Relaxed structures: Ti3In

Films of Ti3In with (100) faces were cut to different thicknesses. Each has the bulk's composition, and bare surfaces. The in-plane lattice was held at the bulk's, and all atoms relaxed.

The (100) surface of Ti3In (I4/mmm), 4.0 Å film, relaxed in r2SCAN (VASP):
8
Lattice="8.7792 0 0 0 4.0529 0 0 0 15.0097" pbc="T T F"
In 0 2.026 6.35
Ti 2.172 0 6.619
Ti 6.607 0 6.619
Ti 4.39 2.026 6.674
Ti 0 0 8.336
Ti 2.217 2.026 8.391
Ti 6.562 2.026 8.391
In 4.39 0 8.66

The (100) surface of Ti3In (I4/mmm), 4.0 Å film, relaxed in PBEsol (VASP):
8
Lattice="8.632 0 0 0 4.019 0 0 0 15.0097" pbc="T T F"
In 0 2.009 6.322
Ti 2.147 0 6.637
Ti 6.485 0 6.637
Ti 4.316 2.009 6.699
Ti 0 0 8.31
Ti 2.169 2.009 8.373
Ti 6.463 2.009 8.373
In 4.316 0 8.688

The (100) surface of Ti3In (I4/mmm), 6.0 Å film, relaxed in r2SCAN (VASP):
12
Lattice="8.7792 0 0 0 4.0529 0 0 0 17.0194" pbc="T T F"
In 0 2.026 6.401
Ti 4.39 2.026 6.521
Ti 2.132 0 6.626
Ti 6.647 0 6.626
Ti 0 0 8.51
In 4.39 0 8.51
Ti 2.31 2.026 8.51
Ti 6.469 2.026 8.51
Ti 2.132 0 10.394
Ti 6.647 0 10.394
Ti 4.39 2.026 10.499
In 0 2.026 10.618

The (100) surface of Ti3In (I4/mmm), 6.0 Å film, relaxed in PBEsol (VASP):
12
Lattice="8.632 0 0 0 4.019 0 0 0 17.0194" pbc="T T F"
In 0 2.009 6.406
Ti 4.316 2.009 6.532
Ti 2.099 0 6.663
Ti 6.533 0 6.663
Ti 0 0 8.51
In 4.316 0 8.51
Ti 2.275 2.009 8.51
Ti 6.357 2.009 8.51
Ti 2.099 0 10.357
Ti 6.533 0 10.357
Ti 4.316 2.009 10.487
In 0 2.009 10.614

The (100) surface of Ti3In (I4/mmm), 8.0 Å film, relaxed in r2SCAN (VASP):
16
Lattice="8.7792 0 0 0 4.0529 0 0 0 19.0291" pbc="T T F"
In 0 2.026 6.279
Ti 2.175 0 6.618
Ti 6.604 0 6.618
Ti 4.39 2.026 6.562
Ti 0 0 8.35
In 4.39 0 8.549
Ti 2.19 2.026 8.482
Ti 6.589 2.026 8.482
Ti 2.199 0 10.547
Ti 6.58 0 10.547
In 0 2.026 10.48
Ti 4.39 2.026 10.68
Ti 2.215 2.026 12.411
Ti 6.564 2.026 12.411
Ti 0 0 12.467
In 4.39 0 12.75

The (100) surface of Ti3In (I4/mmm), 8.0 Å film, relaxed in PBEsol (VASP):
16
Lattice="8.632 0 0 0 4.019 0 0 0 19.0291" pbc="T T F"
In 0 2.009 6.29
Ti 4.316 2.009 6.589
Ti 2.143 0 6.658
Ti 6.489 0 6.658
Ti 0 0 8.346
Ti 2.16 2.009 8.5
Ti 6.472 2.009 8.5
In 4.316 0 8.567
Ti 2.156 0 10.529
Ti 6.476 0 10.529
In 0 2.009 10.462
Ti 4.316 2.009 10.683
Ti 0 0 12.44
Ti 2.173 2.009 12.371
Ti 6.459 2.009 12.371
In 4.316 0 12.739
